Relaxed structures: GeSiO4

One point defect at a time was put into GeSiO4: O vacancy (next to 2 Ge and 1 Si); Si vacancy; Ge-on-Si antisite. The perfect cell has 24 atoms. Its lattice was held, and the atoms relaxed.

GeSiO4 (P-421m), relaxed in PBEsol (VASP):
{"group": "P-42_1m", "cell": {"a": 4.305, "c": 5.581}, "sites": [["Ge", "2c", 0, 0.5, 0.871], ["O", "4e", 0.1894, 0.6894, 0.1366], ["O", "4e", 0.1983, 0.6983, 0.6135], ["Si", "2c", 0, 0.5, 0.3793]]}

A neutral O vacancy (next to 2 Ge and 1 Si) in GeSiO4 (P-421m), 24-atom cell, relaxed in PBEsol (VASP):
23
Lattice="-4.305 4.305 0 -4.305 -4.305 0 4.305 0 5.5806" pbc="T T T"
Ge -4.285 -2.133 0.691
Ge -4.273 2.184 0.714
O -2.953 -3.468 0.756
O -5.621 -0.8 0.756
O -1.322 -0.795 0.774
O -2.947 0.83 0.774
Si -6.403 0.055 2.091
O -5.129 1.328 2.139
O -0.868 1.284 2.132
O -3.455 -1.303 2.169
Si -2.142 0.011 2.16
O -3.422 3.036 2.181
O 1.338 0.905 3.424
Si -0.063 2.09 3.382
O -1.248 3.491 3.424
Si 0.015 -2.138 3.464
O -1.315 -0.857 3.459
O -3.01 0.838 3.459
O -0.807 -2.96 4.818
O 0.833 -1.319 4.808
O -0.663 1.49 4.805
Ge -2.585 -0.432 4.898
Ge 2.153 0 4.869

A neutral Si vacancy in GeSiO4 (P-421m), 24-atom cell, spin-polarized, relaxed in PBEsol (VASP):
23
Lattice="-4.305 4.305 0 -4.305 -4.305 0 4.305 0 5.5806" pbc="T T T"
Ge -4.305 2.153 0.649
O -1.329 -0.824 0.74
O -2.976 0.824 0.74
O -2.981 -3.477 0.801
Ge -4.305 -2.153 0.807
O -5.63 -0.828 0.801
O -3.377 -1.224 2.07
Si -6.458 0 2.1
Si -2.153 0 2.104
O -0.928 1.224 2.07
O -5.155 1.302 2.164
O -3.455 3.003 2.164
O -1.294 -0.859 3.412
O 1.334 0.819 3.398
O -3.011 0.859 3.412
O -1.334 3.486 3.398
Si 0 -2.153 3.477
O -0.811 -2.964 4.827
O 0.811 -1.341 4.827
O -3.433 -1.28 4.914
Ge -2.153 0 4.864
Ge 2.153 0 4.853
O -0.872 1.28 4.914

A neutral Ge-on-Si antisite in GeSiO4 (P-421m), 24-atom cell, relaxed in PBEsol (VASP):
24
Lattice="-4.305 4.305 0 -4.305 -4.305 0 4.305 0 5.5806" pbc="T T T"
Ge -4.305 -2.153 0.693
Ge -4.305 2.153 0.748
O -2.971 -3.487 0.772
O -5.639 -0.818 0.772
O -1.333 -0.819 0.753
O -2.972 0.819 0.753
O -3.424 -1.272 2.084
Si -6.458 0 2.107
Si -2.153 0 2.102
O -0.881 1.272 2.084
O -5.157 1.3 2.166
O -3.453 3.005 2.166
O -1.304 -0.849 3.424
O -3.001 0.849 3.424
O 1.327 0.826 3.423
O -1.327 3.479 3.423
Si 0 -2.153 3.464
Ge 0 2.153 3.464
O -0.815 -2.968 4.809
O 0.815 -1.337 4.809
O -3.466 -1.314 4.893
Ge -2.153 0 4.872
Ge 2.153 0 4.872
O -0.839 1.314 4.893
